Relaxed structures: V4W5

Films of V4W5 were cut with (100) or (110) faces. Each has the bulk's composition, and bare surfaces. The in-plane lattice was held at the bulk's, and all atoms relaxed.

The (100) surface of V4W5 (I4/mmm), 9.2 Å film, spin-polarized, relaxed in r2SCAN:
18
Lattice="9.2345 0 0 0 3.0902 0 0 0 20.7305" pbc="T T F"
W 0 0 6.634
V 3.146 0 6.572
V 6.089 0 6.572
W 1.568 1.545 8.04
W 4.617 1.545 8.034
W 7.666 1.545 8.04
W 0 0 9.647
V 3.075 0 9.588
V 6.16 0 9.588
V 1.543 1.545 11.142
W 4.617 1.545 11.084
V 7.692 1.545 11.142
W 0 0 12.696
W 3.049 0 12.691
W 6.185 0 12.691
W 4.617 1.545 14.097
V 1.471 1.545 14.159
V 7.763 1.545 14.159

The (100) surface of V4W5 (I4/mmm), 9.2 Å film, spin-polarized, relaxed in PBEsol:
18
Lattice="9.1882 0 0 0 3.0699 0 0 0 20.7305" pbc="T T F"
W 0 0 6.63
V 3.119 0 6.636
V 6.069 0 6.636
W 1.564 1.535 8.052
W 4.594 1.535 8.051
W 7.625 1.535 8.052
W 0 0 9.636
V 3.056 0 9.583
V 6.132 0 9.583
V 1.538 1.535 11.147
W 4.594 1.535 11.095
V 7.65 1.535 11.147
W 0 0 12.68
W 3.03 0 12.679
W 6.158 0 12.679
V 1.475 1.535 14.094
W 4.594 1.535 14.101
V 7.714 1.535 14.094

The (110) surface of V4W5 (I4/mmm), 13.0 Å film, relaxed in r2SCAN:
18
Lattice="3.0902 0 0 -1.5451 6.5298 0 0 0 23.8283" pbc="T T F"
W 1.545 2.191 6.54
W 0 4.338 6.54
V 0 0 6.573
W 1.545 0 8.64
V 0 2.186 8.64
V 1.545 4.343 8.64
V 0 0 10.83
W 1.545 2.153 10.806
W 0 4.377 10.806
V 1.545 0 12.998
W 0 2.153 13.022
W 1.545 4.377 13.022
W 0 0 15.189
V 1.545 2.186 15.189
V 0 4.343 15.189
V 1.545 0 17.256
W 0 2.191 17.289
W 1.545 4.338 17.289

The (110) surface of V4W5 (I4/mmm), 13.0 Å film, relaxed in PBEsol:
18
Lattice="3.0699 0 0 -1.535 6.4971 0 0 0 23.8283" pbc="T T F"
V 0 0 6.602
W 1.535 2.174 6.568
W 0 4.323 6.568
W 1.535 0 8.661
V 0 2.176 8.656
V 1.535 4.321 8.656
V 0 0 10.837
W 1.535 2.142 10.81
W 0 4.355 10.81
V 1.535 0 12.991
W 0 2.142 13.018
W 1.535 4.355 13.018
W 0 0 15.167
V 1.535 2.176 15.173
V 0 4.321 15.173
V 1.535 0 17.227
W 0 2.174 17.26
W 1.535 4.323 17.26
